Relaxed structures: ZnC

The amount of Ni in ZnC was varied, by putting it in place of one Zn atom in cells of 32 and 8 atoms. In each cell the atoms and the lattice relaxed.

ZnC (P63/mmc), relaxed in r2SCAN+rVV10 (our DFT code):
{"group": "P6_3/mmc", "cell": {"a": 2.478, "c": 19.638}, "sites": [["C", "2b", 0, 0, 0.25], ["C", "2c", "1/3", "2/3", 0.25], ["Zn", "4f", "1/3", "2/3", 0.565]]}

ZnC (P63/mmc), relaxed in LDA (Quantum ESPRESSO):
{"group": "P6_3/mmc", "cell": {"a": 2.457, "c": 19.235}, "sites": [["C", "2b", 0, 0, 0.25], ["C", "2c", "1/3", "2/3", 0.25], ["Zn", "4f", "1/3", "2/3", 0.5646]]}

Ni substituting for Zn in ZnC (P63/mmc), 6.25% Ni, relaxed in r2SCAN+rVV10 (our DFT code):
{"group": "P3m1", "cell": {"a": 4.943, "c": 19.736}, "sites": [["C", "1a", 0, 0, 0.2523], ["C", "1b", "1/3", "2/3", 0.2523], ["C", "1b", "1/3", "2/3", 0.7476], ["C", "1c", "2/3", "1/3", 0.7476], ["C", "3d", 0.0001, 0.5, 0.2523], ["C", "3d", 0.1666, 0.3333, 0.7476], ["C", "3d", 0.3333, 0.1666, 0.2523], ["C", "3d", 0.3333, 0.1666, 0.7476], ["Ni", "1a", 0, 0, 0.5502], ["Zn", "1a", 0, 0, 0.9323], ["Zn", "1c", "2/3", "1/3", 0.0657], ["Zn", "1c", "2/3", "1/3", 0.4194], ["Zn", "3d", 0.1667, 0.3333, 0.0656], ["Zn", "3d", 0.167, 0.334, 0.444], ["Zn", "3d", 0.5, 0, 0.9325], ["Zn", "3d", 0.5005, 0.001, 0.5689]]}

Ni substituting for Zn in ZnC (P63/mmc), 6.25% Ni, relaxed in rVV10 (our DFT code):
{"group": "P3m1", "cell": {"a": 4.995, "c": 20.194}, "sites": [["C", "1a", 0, 0, 0.2506], ["C", "1b", "1/3", "2/3", 0.2506], ["C", "1b", "1/3", "2/3", 0.7488], ["C", "1c", "2/3", "1/3", 0.7488], ["C", "3d", 0.0001, 0.5001, 0.2506], ["C", "3d", 0.1666, 0.3333, 0.7488], ["C", "3d", 0.3332, 0.1666, 0.2506], ["C", "3d", 0.3333, 0.1666, 0.7488], ["Ni", "1a", 0, 0, 0.5501], ["Zn", "1a", 0, 0, 0.9311], ["Zn", "1c", "2/3", "1/3", 0.0681], ["Zn", "1c", "2/3", "1/3", 0.41], ["Zn", "3d", 0.1667, 0.3333, 0.0673], ["Zn", "3d", 0.1671, 0.3342, 0.4441], ["Zn", "3d", 0.5, 0, 0.9313], ["Zn", "3d", 0.5006, 0.0012, 0.5725]]}

Ni substituting for Zn in ZnC (P63/mmc), 25% Ni, relaxed in r2SCAN+rVV10 (our DFT code):
8
Lattice="2.4683 0 0 -1.2341 2.1376 0 0 0 18.8581" pbc="T T T"
Zn 1.234 0.713 1.224
C 0 0 4.856
C 0 1.425 4.856
Zn 1.234 0.713 8.534
Ni 0 1.425 10.599
C 0 0 13.919
C 1.234 0.713 13.919
Zn 0 1.425 17.525

Ni substituting for Zn in ZnC (P63/mmc), 25% Ni, relaxed in rVV10 (our DFT code):
8
Lattice="2.4943 0 0 -1.2472 2.1601 0 0 0 19.3171" pbc="T T T"
Zn 1.247 0.72 1.309
C 0 0 4.977
C 0 1.44 4.977
Zn 1.247 0.72 8.683
Ni 0 1.44 10.838
C 0 0 14.284
C 1.247 0.72 14.284
Zn 0 1.44 17.917

Ni substituting for Zn in ZnC (P63/mmc), 25% Ni, relaxed in LDA (Quantum ESPRESSO):
8
Lattice="2.4488 0 0 -1.2244 2.1207 0 0 0 18.4654" pbc="T T T"
Zn 1.224 0.707 1.181
C 0 0 4.756
C 0 1.414 4.756
Zn 1.224 0.707 8.368
Ni 0 1.414 10.404
C 0 0 13.619
C 1.224 0.707 13.619
Zn 0 1.414 17.158
